Relaxed structures: AgNiO2

In AgNiO2, every Ni atom was replaced by Mn or Co. Each began in the structure of AgNiO2, and the atoms and the lattice relaxed within its symmetry.

AgNiO2 (P63/mmc), spin-polarized, relaxed in PBEsol (VASP):
{"group": "P6_3/mmc", "cell": {"a": 2.903, "c": 12.16}, "sites": [["Ag", "2c", "1/3", "2/3", 0.25], ["Ni", "2a", 0, 0, 0], ["O", "4f", "1/3", "2/3", 0.0792]]}

AgMnO2 (P63/mmc), spin-polarized, not the ground state, unstable to distortion according to a learned potential, relaxed in PBEsol (VASP) (doubtful: the run may have ended in a false, metastable or unconverged electronic or spin state):
{"group": "P6_3/mmc", "cell": {"a": 2.996, "c": 12.377}, "sites": [["Ag", "2c", "1/3", "2/3", 0.25], ["Mn", "2a", 0, 0, 0], ["O", "4f", "1/3", "2/3", 0.0804]]}

AgMnO2 (P63/mmc), held on the lattice of AgNiO2, spin-polarized, relaxed in PBEsol (VASP):
{"group": "P6_3/mmc", "cell": {"a": 2.903, "c": 12.161}, "sites": [["Ag", "2c", "1/3", "2/3", 0.25], ["Mn", "2a", 0, 0, 0], ["O", "4f", "1/3", "2/3", 0.0797]]}
